Relaxed structures: In2O3

Shear strain was applied to In2O3 between [0001] and [11-20]. The strain is the decrease of the right angle between them, in hundredths of a radian. Only the atoms relaxed in the strained cells.

In2O3 (R-3), relaxed in r2SCAN (VASP):
{"group": "R-3", "cell": {"a": 5.562, "c": 15.15}, "sites": [["In", "3a", 0, 0, 0], ["In", "3b", 0, 0, 0.5], ["In", "6c", 0, 0, 0.2977], ["O", "18f", 0.0182, 0.7104, 0.5934]]}

In2O3 (R-3), relaxed in PBEsol (GPAW):
{"group": "R-3", "cell": {"a": 5.543, "c": 15.152}, "sites": [["In", "3a", 0, 0, 0], ["In", "3b", 0, 0, 0.5], ["In", "6c", 0, 0, 0.2987], ["O", "18f", 0.0183, 0.7107, 0.5935]]}

In2O3 (R-3), relaxed in BLYP+D3(BJ) (SIESTA):
{"group": "R-3", "cell": {"a": 5.673, "c": 15.218}, "sites": [["In", "3a", 0, 0, 0], ["In", "3b", 0, 0, 0.5], ["In", "6c", 0, 0, 0.2936], ["O", "18f", 0.0195, 0.3095, 0.5928]]}

In2O3 (R-3), +1.8% shear strain between [0001] and [11-20], relaxed in r2SCAN (VASP):
{"group": "P-1", "cell": {"a": 5.562, "b": 5.562, "c": 5.943, "alpha": 89.56, "beta": 62.59, "gamma": 60.0}, "sites": [["In", "1a", 0, 0, 0], ["In", "1g", 0, 0.5, 0.5], ["In", "2i", 0.4047, 0.2982, 0.8932], ["O", "2i", 0.1008, 0.2873, 0.7815], ["O", "2i", 0.1705, 0.1155, 0.22], ["O", "2i", 0.4959, 0.3865, 0.2205]]}

In2O3 (R-3), +1.8% shear strain between [0001] and [11-20], relaxed in PBEsol (GPAW):
{"group": "P-1", "cell": {"a": 5.543, "b": 5.543, "c": 5.937, "alpha": 62.67, "beta": 89.56, "gamma": 60.0}, "sites": [["In", "1a", 0, 0, 0], ["In", "1f", 0.5, 0, 0.5], ["In", "2i", 0.2991, 0.4029, 0.8961], ["O", "2i", 0.1157, 0.1705, 0.2198], ["O", "2i", 0.2875, 0.1006, 0.7816], ["O", "2i", 0.3863, 0.4958, 0.2204]]}

In2O3 (R-3), +1.8% shear strain between [0001] and [11-20], relaxed in BLYP+D3(BJ) (SIESTA):
{"group": "P-1", "cell": {"a": 5.673, "b": 5.673, "c": 5.995, "alpha": 89.56, "beta": 62.26, "gamma": 60.0}, "sites": [["In", "1a", 0, 0, 0], ["In", "1g", 0, 0.5, 0.5], ["In", "2i", 0.4132, 0.294, 0.8807], ["O", "2i", 0.1029, 0.2848, 0.7796], ["O", "2i", 0.1676, 0.1159, 0.2221], ["O", "2i", 0.4961, 0.3859, 0.2226]]}

In2O3 (R-3), +3.6% shear strain between [0001] and [11-20], relaxed in r2SCAN (VASP):
{"group": "P-1", "cell": {"a": 5.563, "b": 5.563, "c": 5.901, "alpha": 89.12, "beta": 62.87, "gamma": 60.01}, "sites": [["In", "1a", 0, 0, 0], ["In", "1g", 0, 0.5, 0.5], ["In", "2i", 0.405, 0.2986, 0.8932], ["O", "2i", 0.099, 0.2889, 0.7828], ["O", "2i", 0.1723, 0.114, 0.2203], ["O", "2i", 0.497, 0.3846, 0.2215]]}

In2O3 (R-3), +3.6% shear strain between [0001] and [11-20], relaxed in PBEsol (GPAW):
{"group": "P-1", "cell": {"a": 5.544, "b": 5.544, "c": 5.895, "alpha": 89.12, "beta": 62.95, "gamma": 60.01}, "sites": [["In", "1a", 0, 0, 0], ["In", "1g", 0, 0.5, 0.5], ["In", "2i", 0.4032, 0.2995, 0.8961], ["O", "2i", 0.0988, 0.2891, 0.7829], ["O", "2i", 0.1723, 0.1142, 0.2202], ["O", "2i", 0.497, 0.3844, 0.2214]]}

In2O3 (R-3), +3.6% shear strain between [0001] and [11-20], relaxed in BLYP+D3(BJ) (SIESTA):
{"group": "P-1", "cell": {"a": 5.673, "b": 5.673, "c": 5.953, "alpha": 89.13, "beta": 62.54, "gamma": 60.01}, "sites": [["In", "1a", 0, 0, 0], ["In", "1g", 0, 0.5, 0.5], ["In", "2i", 0.4136, 0.2945, 0.8806], ["O", "2i", 0.1013, 0.2863, 0.7809], ["O", "2i", 0.1693, 0.1146, 0.2225], ["O", "2i", 0.4971, 0.384, 0.2236]]}

In2O3 (R-3), +5.4% shear strain between [0001] and [11-20], relaxed in r2SCAN (VASP):
{"group": "P-1", "cell": {"a": 5.563, "b": 5.563, "c": 5.859, "alpha": 88.68, "beta": 63.16, "gamma": 60.02}, "sites": [["In", "1a", 0, 0, 0], ["In", "1g", 0, 0.5, 0.5], ["In", "2i", 0.4054, 0.299, 0.8932], ["O", "2i", 0.0973, 0.2905, 0.7842], ["O", "2i", 0.1741, 0.1124, 0.2208], ["O", "2i", 0.4982, 0.3828, 0.2225]]}

In2O3 (R-3), +5.4% shear strain between [0001] and [11-20], relaxed in PBEsol (GPAW):
{"group": "P-1", "cell": {"a": 5.544, "b": 5.544, "c": 5.854, "alpha": 88.68, "beta": 63.24, "gamma": 60.02}, "sites": [["In", "1a", 0, 0, 0], ["In", "1g", 0, 0.5, 0.5], ["In", "2i", 0.4037, 0.2999, 0.896], ["O", "2i", 0.0973, 0.2905, 0.7841], ["O", "2i", 0.1741, 0.1127, 0.2205], ["O", "2i", 0.4981, 0.3826, 0.2224]]}

In2O3 (R-3), +5.4% shear strain between [0001] and [11-20], relaxed in BLYP+D3(BJ) (SIESTA):
{"group": "P-1", "cell": {"a": 5.673, "b": 5.673, "c": 5.91, "alpha": 88.68, "beta": 62.82, "gamma": 60.02}, "sites": [["In", "1a", 0, 0, 0], ["In", "1g", 0, 0.5, 0.5], ["In", "2i", 0.414, 0.295, 0.8806], ["O", "2i", 0.0997, 0.2879, 0.7824], ["O", "2i", 0.1709, 0.1132, 0.223], ["O", "2i", 0.4981, 0.3822, 0.2247]]}
